Relaxed structures: Mg2IrAl3

In Mg2IrAl3, one Ir atom in 8 was replaced by Mn, Ag or Au. All runs used one cell of 48 atoms, in which the atoms and the lattice relaxed.

Mg2IrAl3 (R-3m), relaxed in PBEsol:
{"group": "R-3m", "cell": {"a": 5.262, "c": 12.448}, "sites": [["Al", "9d", 0, 0.5, 0.5], ["Ir", "3a", 0, 0, 0], ["Mg", "6c", 0, 0, 0.371]]}

Mg2IrAl3 (R-3m), relaxed in HSE06:
{"group": "R-3m", "cell": {"a": 5.272, "c": 12.443}, "sites": [["Al", "9d", 0, 0.5, 0.5], ["Ir", "3a", 0, 0, 0], ["Mg", "6c", 0, 0, 0.3706]]}

Mg2IrAl3 (R-3m), relaxed in HISS:
{"group": "R-3m", "cell": {"a": 5.26, "c": 12.415}, "sites": [["Al", "9d", 0, 0.5, 0.5], ["Ir", "3a", 0, 0, 0], ["Mg", "6c", 0, 0, 0.3705]]}

Mn substituting for Ir in Mg2IrAl3 (R-3m), 1 in 8, spin-polarized, relaxed in r2SCAN:
{"group": "R-3m", "cell": {"a": 10.548, "c": 24.925}, "sites": [["Al", "18h", 0.0833, 0.1666, 0.4167], ["Al", "18h", 0.0834, 0.1669, 0.9164], ["Al", "36i", 0.0005, 0.2502, 0.2499], ["Ir", "3b", 0, 0, 0.5], ["Ir", "9d", 0, 0.5, 0.5], ["Ir", "9e", 0, 0.5, 0], ["Mg", "6c", 0, 0, 0.1863], ["Mg", "6c", 0, 0, 0.3143], ["Mg", "18h", 0.0013, 0.5006, 0.1855], ["Mg", "18h", 0.0034, 0.5017, 0.3143], ["Mn", "3a", 0, 0, 0]]}

Mn substituting for Ir in Mg2IrAl3 (R-3m), 1 in 8, spin-polarized, relaxed in PBEsol:
{"group": "R-3m", "cell": {"a": 10.546, "c": 24.786}, "sites": [["Al", "18h", 0.0833, 0.1665, 0.9181], ["Al", "18h", 0.0833, 0.1667, 0.4166], ["Al", "36i", 0.0005, 0.2498, 0.2498], ["Ir", "3b", 0, 0, 0.5], ["Ir", "9d", 0, 0.5, 0.5], ["Ir", "9e", 0, 0.5, 0], ["Mg", "6c", 0, 0, 0.1857], ["Mg", "6c", 0, 0, 0.3142], ["Mg", "18h", 0.0004, 0.5002, 0.1856], ["Mg", "18h", 0.0007, 0.5003, 0.3144], ["Mn", "3a", 0, 0, 0]]}

Mn substituting for Ir in Mg2IrAl3 (R-3m), 1 in 8, spin-polarized, relaxed in HSE06:
{"group": "R-3m", "cell": {"a": 10.586, "c": 24.915}, "sites": [["Al", "18h", 0.0832, 0.1664, 0.4167], ["Al", "18h", 0.0836, 0.1672, 0.9152], ["Al", "36i", 0.0007, 0.2507, 0.2499], ["Ir", "3b", 0, 0, 0.5], ["Ir", "9d", 0, 0.5, 0.5], ["Ir", "9e", 0, 0.5, 0], ["Mg", "6c", 0, 0, 0.1865], ["Mg", "6c", 0, 0, 0.3145], ["Mg", "18h", 0.002, 0.501, 0.1851], ["Mg", "18h", 0.005, 0.5025, 0.3144], ["Mn", "3a", 0, 0, 0]]}

Mn substituting for Ir in Mg2IrAl3 (R-3m), 1 in 8, spin-polarized, relaxed in HISS:
{"group": "R-3m", "cell": {"a": 10.562, "c": 24.894}, "sites": [["Al", "18h", 0.0832, 0.1664, 0.4168], ["Al", "18h", 0.0837, 0.1673, 0.9146], ["Al", "36i", 0.0007, 0.2508, 0.25], ["Ir", "3b", 0, 0, 0.5], ["Ir", "9d", 0, 0.5, 0.5], ["Ir", "9e", 0, 0.5, 0], ["Mg", "6c", 0, 0, 0.1866], ["Mg", "6c", 0, 0, 0.3146], ["Mg", "18h", 0.0022, 0.5011, 0.185], ["Mg", "18h", 0.0055, 0.5027, 0.3144], ["Mn", "3a", 0, 0, 0]]}

Ag substituting for Ir in Mg2IrAl3 (R-3m), 1 in 8, relaxed in r2SCAN:
{"group": "R-3m", "cell": {"a": 10.532, "c": 25.133}, "sites": [["Ag", "3a", 0, 0, 0], ["Al", "18h", 0.0833, 0.1666, 0.417], ["Al", "18h", 0.0834, 0.1668, 0.9136], ["Al", "36i", 0.0003, 0.2514, 0.7497], ["Ir", "3b", 0, 0, 0.5], ["Ir", "9d", 0, 0.5, 0.5], ["Ir", "9e", 0, 0.5, 0], ["Mg", "6c", 0, 0, 0.1869], ["Mg", "6c", 0, 0, 0.3145], ["Mg", "18h", 0.0016, 0.5008, 0.1852], ["Mg", "18h", 0.0067, 0.5033, 0.3141]]}

Ag substituting for Ir in Mg2IrAl3 (R-3m), 1 in 8, relaxed in PBEsol:
{"group": "R-3m", "cell": {"a": 10.542, "c": 25.058}, "sites": [["Ag", "3a", 0, 0, 0], ["Al", "18h", 0.0833, 0.1667, 0.417], ["Al", "18h", "1/12", 0.1667, 0.9138], ["Al", "36i", 0.0002, 0.2514, 0.7498], ["Ir", "3b", 0, 0, 0.5], ["Ir", "9d", 0, 0.5, 0.5], ["Ir", "9e", 0, 0.5, 0], ["Mg", "6c", 0, 0, 0.1869], ["Mg", "6c", 0, 0, 0.3146], ["Mg", "18h", 0.0015, 0.5008, 0.1852], ["Mg", "18h", 0.0065, 0.5033, 0.3142]]}

Ag substituting for Ir in Mg2IrAl3 (R-3m), 1 in 8, relaxed in HSE06:
{"group": "R-3m", "cell": {"a": 10.562, "c": 25.084}, "sites": [["Ag", "3a", 0, 0, 0], ["Al", "18h", 0.0833, 0.1665, 0.417], ["Al", "18h", 0.0833, 0.1667, 0.9133], ["Al", "36i", 0.0002, 0.2516, 0.7497], ["Ir", "3b", 0, 0, 0.5], ["Ir", "9d", 0, 0.5, 0.5], ["Ir", "9e", 0, 0.5, 0], ["Mg", "6c", 0, 0, 0.1869], ["Mg", "6c", 0, 0, 0.3148], ["Mg", "18h", 0.002, 0.501, 0.1849], ["Mg", "18h", 0.0072, 0.5036, 0.3144]]}

Ag substituting for Ir in Mg2IrAl3 (R-3m), 1 in 8, relaxed in HISS:
{"group": "R-3m", "cell": {"a": 10.537, "c": 25.035}, "sites": [["Ag", "3a", 0, 0, 0], ["Al", "18h", 0.0832, 0.1665, 0.417], ["Al", "18h", 0.0834, 0.1668, 0.9132], ["Al", "36i", 0.0003, 0.2516, 0.7497], ["Ir", "3b", 0, 0, 0.5], ["Ir", "9d", 0, 0.5, 0.5], ["Ir", "9e", 0, 0.5, 0], ["Mg", "6c", 0, 0, 0.1869], ["Mg", "6c", 0, 0, 0.3149], ["Mg", "18h", 0.002, 0.501, 0.1848], ["Mg", "18h", 0.0073, 0.5036, 0.3144]]}

Au substituting for Ir in Mg2IrAl3 (R-3m), 1 in 8, relaxed in r2SCAN:
{"group": "R-3m", "cell": {"a": 10.527, "c": 25.118}, "sites": [["Al", "18h", 0.0833, 0.1666, 0.417], ["Al", "18h", 0.0834, 0.1668, 0.914], ["Al", "36i", 0.0003, 0.2515, 0.7498], ["Au", "3a", 0, 0, 0], ["Ir", "3b", 0, 0, 0.5], ["Ir", "9d", 0, 0.5, 0.5], ["Ir", "9e", 0, 0.5, 0], ["Mg", "6c", 0, 0, 0.1866], ["Mg", "6c", 0, 0, 0.3146], ["Mg", "18h", 0.0013, 0.5007, 0.1854], ["Mg", "18h", 0.0064, 0.5032, 0.3141]]}

Au substituting for Ir in Mg2IrAl3 (R-3m), 1 in 8, relaxed in PBEsol:
{"group": "R-3m", "cell": {"a": 10.538, "c": 25.047}, "sites": [["Al", "18h", 0.0833, 0.1666, 0.417], ["Al", "18h", 0.0833, 0.1667, 0.914], ["Al", "36i", 0.0003, 0.2515, 0.7498], ["Au", "3a", 0, 0, 0], ["Ir", "3b", 0, 0, 0.5], ["Ir", "9d", 0, 0.5, 0.5], ["Ir", "9e", 0, 0.5, 0], ["Mg", "6c", 0, 0, 0.1866], ["Mg", "6c", 0, 0, 0.3146], ["Mg", "18h", 0.0013, 0.5007, 0.1853], ["Mg", "18h", 0.0063, 0.5032, 0.3142]]}

Au substituting for Ir in Mg2IrAl3 (R-3m), 1 in 8, relaxed in HSE06:
{"group": "R-3m", "cell": {"a": 10.556, "c": 25.065}, "sites": [["Al", "18h", 0.0833, 0.1665, 0.417], ["Al", "18h", 0.0833, 0.1667, 0.9137], ["Al", "36i", 0.0003, 0.2516, 0.7498], ["Au", "3a", 0, 0, 0], ["Ir", "3b", 0, 0, 0.5], ["Ir", "9d", 0, 0.5, 0.5], ["Ir", "9e", 0, 0.5, 0], ["Mg", "6c", 0, 0, 0.1865], ["Mg", "6c", 0, 0, 0.3149], ["Mg", "18h", 0.0017, 0.5008, 0.1851], ["Mg", "18h", 0.0068, 0.5034, 0.3144]]}

Au substituting for Ir in Mg2IrAl3 (R-3m), 1 in 8, relaxed in HISS:
{"group": "R-3m", "cell": {"a": 10.532, "c": 25.012}, "sites": [["Al", "18h", 0.0832, 0.1665, 0.417], ["Al", "18h", 0.0834, 0.1667, 0.9136], ["Al", "36i", 0.0003, 0.2517, 0.7498], ["Au", "3a", 0, 0, 0], ["Ir", "3b", 0, 0, 0.5], ["Ir", "9d", 0, 0.5, 0.5], ["Ir", "9e", 0, 0.5, 0], ["Mg", "6c", 0, 0, 0.1864], ["Mg", "6c", 0, 0, 0.3149], ["Mg", "18h", 0.0017, 0.5009, 0.185], ["Mg", "18h", 0.0068, 0.5034, 0.3144]]}
